Relaxed structures: Mo2IrPt5

Biaxial strain was applied to Mo2IrPt5 in the (001) plane. Positive strain is tensile. Indices refer to the conventional cell of the ordered crystal (Amm2). On the hexagonal axes of the simpler crystal in which Pt and Ir aren't told apart, (001) is of the type {10-10}. The atoms and the rest of the lattice relaxed, so that the only stress is the imposed one.

Mo2IrPt5 (Amm2), relaxed in PBEsol (VASP):
{"group": "Amm2", "cell": {"a": 4.546, "b": 5.476, "c": 9.561}, "sites": [["Ir", "2b", 0.5, 0, 0.8265], ["Mo", "2a", 0, 0, 0.6693], ["Mo", "2b", 0.5, 0, 0.3316], ["Pt", "2a", 0, 0, 0.1721], ["Pt", "4d", 0, 0.2447, 0.4167], ["Pt", "4e", 0.5, 0.2446, 0.5836]]}

Mo2IrPt5 (Amm2), relaxed in SOGGA (VASP):
{"group": "Amm2", "cell": {"a": 4.528, "b": 5.458, "c": 9.528}, "sites": [["Ir", "2b", 0.5, 0, 0.8268], ["Mo", "2a", 0, 0, 0.6692], ["Mo", "2b", 0.5, 0, 0.3317], ["Pt", "2a", 0, 0, 0.1719], ["Pt", "4d", 0, 0.2449, 0.4167], ["Pt", "4e", 0.5, 0.2447, 0.5835]]}

Mo2IrPt5 (Amm2), -2% biaxial strain in the (001) plane, relaxed in r2SCAN (VASP):
{"group": "Amm2", "cell": {"a": 4.494, "b": 5.39, "c": 9.799}, "sites": [["Ir", "2b", 0.5, 0, 0.8229], ["Mo", "2a", 0, 0, 0.6703], ["Mo", "2b", 0.5, 0, 0.3313], ["Pt", "2a", 0, 0, 0.1756], ["Pt", "4d", 0, 0.2468, 0.418], ["Pt", "4e", 0.5, 0.2459, 0.5819]]}

Mo2IrPt5 (Amm2), -2% biaxial strain in the (001) plane, relaxed in PBEsol (VASP):
{"group": "Amm2", "cell": {"a": 4.455, "b": 5.367, "c": 9.742}, "sites": [["Ir", "2b", 0.5, 0, 0.8237], ["Mo", "2a", 0, 0, 0.6698], ["Mo", "2b", 0.5, 0, 0.3314], ["Pt", "2a", 0, 0, 0.1751], ["Pt", "4d", 0, 0.247, 0.4179], ["Pt", "4e", 0.5, 0.246, 0.5821]]}

Mo2IrPt5 (Amm2), -2% biaxial strain in the (001) plane, relaxed in SOGGA (VASP):
{"group": "Amm2", "cell": {"a": 4.438, "b": 5.349, "c": 9.705}, "sites": [["Ir", "2b", 0.5, 0, 0.8241], ["Mo", "2a", 0, 0, 0.6698], ["Mo", "2b", 0.5, 0, 0.3314], ["Pt", "2a", 0, 0, 0.1748], ["Pt", "4d", 0, 0.2471, 0.4179], ["Pt", "4e", 0.5, 0.246, 0.582]]}

Mo2IrPt5 (Amm2), -1% biaxial strain in the (001) plane, relaxed in r2SCAN (VASP):
{"group": "Amm2", "cell": {"a": 4.54, "b": 5.445, "c": 9.704}, "sites": [["Ir", "2b", 0.5, 0, 0.8244], ["Mo", "2a", 0, 0, 0.67], ["Mo", "2b", 0.5, 0, 0.3314], ["Pt", "2a", 0, 0, 0.174], ["Pt", "4d", 0, 0.2457, 0.4174], ["Pt", "4e", 0.5, 0.2453, 0.5827]]}

Mo2IrPt5 (Amm2), -1% biaxial strain in the (001) plane, relaxed in PBEsol (VASP):
{"group": "Amm2", "cell": {"a": 4.5, "b": 5.422, "c": 9.647}, "sites": [["Ir", "2b", 0.5, 0, 0.8251], ["Mo", "2a", 0, 0, 0.6695], ["Mo", "2b", 0.5, 0, 0.3316], ["Pt", "2a", 0, 0, 0.1735], ["Pt", "4d", 0, 0.2459, 0.4173], ["Pt", "4e", 0.5, 0.2453, 0.5829]]}

Mo2IrPt5 (Amm2), -1% biaxial strain in the (001) plane, relaxed in SOGGA (VASP):
{"group": "Amm2", "cell": {"a": 4.483, "b": 5.404, "c": 9.612}, "sites": [["Ir", "2b", 0.5, 0, 0.8255], ["Mo", "2a", 0, 0, 0.6694], ["Mo", "2b", 0.5, 0, 0.3316], ["Pt", "2a", 0, 0, 0.1733], ["Pt", "4d", 0, 0.2461, 0.4173], ["Pt", "4e", 0.5, 0.2454, 0.5828]]}

Mo2IrPt5 (Amm2), +1% biaxial strain in the (001) plane, relaxed in r2SCAN (VASP):
{"group": "Amm2", "cell": {"a": 4.632, "b": 5.555, "c": 9.533}, "sites": [["Ir", "2b", 0.5, 0, 0.1729], ["Mo", "2a", 0, 0, 0.3301], ["Mo", "2b", 0.5, 0, 0.6687], ["Pt", "2a", 0, 0, 0.829], ["Pt", "4d", 0, 0.2431, 0.5836], ["Pt", "4e", 0.5, 0.2439, 0.4161]]}

Mo2IrPt5 (Amm2), +1% biaxial strain in the (001) plane, relaxed in PBEsol (VASP):
{"group": "Amm2", "cell": {"a": 4.591, "b": 5.531, "c": 9.48}, "sites": [["Ir", "2b", 0.5, 0, 0.1722], ["Mo", "2a", 0, 0, 0.3307], ["Mo", "2b", 0.5, 0, 0.6684], ["Pt", "2a", 0, 0, 0.8294], ["Pt", "4d", 0, 0.2434, 0.5838], ["Pt", "4e", 0.5, 0.2438, 0.4158]]}

Mo2IrPt5 (Amm2), +1% biaxial strain in the (001) plane, relaxed in SOGGA (VASP):
{"group": "Amm2", "cell": {"a": 4.574, "b": 5.513, "c": 9.449}, "sites": [["Ir", "2b", 0.5, 0, 0.1719], ["Mo", "2a", 0, 0, 0.3309], ["Mo", "2b", 0.5, 0, 0.6683], ["Pt", "2a", 0, 0, 0.8296], ["Pt", "4d", 0, 0.2437, 0.5838], ["Pt", "4e", 0.5, 0.244, 0.4159]]}

Mo2IrPt5 (Amm2), +2% biaxial strain in the (001) plane, relaxed in r2SCAN (VASP):
{"group": "Amm2", "cell": {"a": 4.677, "b": 5.61, "c": 9.456}, "sites": [["Ir", "2b", 0.5, 0, 0.1716], ["Mo", "2a", 0, 0, 0.3299], ["Mo", "2b", 0.5, 0, 0.6688], ["Pt", "2a", 0, 0, 0.8305], ["Pt", "4d", 0, 0.2416, 0.584], ["Pt", "4e", 0.5, 0.2431, 0.4156]]}

Mo2IrPt5 (Amm2), +2% biaxial strain in the (001) plane, relaxed in PBEsol (VASP):
{"group": "Amm2", "cell": {"a": 4.637, "b": 5.586, "c": 9.403}, "sites": [["Ir", "2b", 0.5, 0, 0.1708], ["Mo", "2a", 0, 0, 0.3306], ["Mo", "2b", 0.5, 0, 0.6684], ["Pt", "2a", 0, 0, 0.8309], ["Pt", "4d", 0, 0.2419, 0.5843], ["Pt", "4e", 0.5, 0.243, 0.4153]]}

Mo2IrPt5 (Amm2), +2% biaxial strain in the (001) plane, relaxed in SOGGA (VASP):
{"group": "Amm2", "cell": {"a": 4.619, "b": 5.567, "c": 9.373}, "sites": [["Ir", "2b", 0.5, 0, 0.1705], ["Mo", "2a", 0, 0, 0.3308], ["Mo", "2b", 0.5, 0, 0.6683], ["Pt", "2a", 0, 0, 0.831], ["Pt", "4d", 0, 0.2422, 0.5844], ["Pt", "4e", 0.5, 0.2431, 0.4153]]}

Mo2IrPt5 (Amm2), +2% biaxial strain in the (001) plane, other dimensions held, relaxed in r2SCAN (VASP):
{"group": "Amm2", "cell": {"a": 4.677, "b": 5.61, "c": 9.615}, "sites": [["Ir", "2b", 0.5, 0, 0.1736], ["Mo", "2a", 0, 0, 0.3296], ["Mo", "2b", 0.5, 0, 0.6689], ["Pt", "2a", 0, 0, 0.8287], ["Pt", "4d", 0, 0.2422, 0.5838], ["Pt", "4e", 0.5, 0.2432, 0.4159]]}

Mo2IrPt5 (Amm2), +2% biaxial strain in the (001) plane, other dimensions held, relaxed in PBEsol (VASP):
{"group": "Amm2", "cell": {"a": 4.637, "b": 5.586, "c": 9.561}, "sites": [["Ir", "2b", 0.5, 0, 0.1727], ["Mo", "2a", 0, 0, 0.3303], ["Mo", "2b", 0.5, 0, 0.6685], ["Pt", "2a", 0, 0, 0.8291], ["Pt", "4d", 0, 0.2425, 0.584], ["Pt", "4e", 0.5, 0.2431, 0.4156]]}

Mo2IrPt5 (Amm2), +2% biaxial strain in the (001) plane, other dimensions held, relaxed in SOGGA (VASP):
{"group": "Amm2", "cell": {"a": 4.619, "b": 5.567, "c": 9.528}, "sites": [["Ir", "2b", 0.5, 0, 0.1724], ["Mo", "2a", 0, 0, 0.3305], ["Mo", "2b", 0.5, 0, 0.6684], ["Pt", "2a", 0, 0, 0.8293], ["Pt", "4d", 0, 0.2428, 0.584], ["Pt", "4e", 0.5, 0.2433, 0.4157]]}
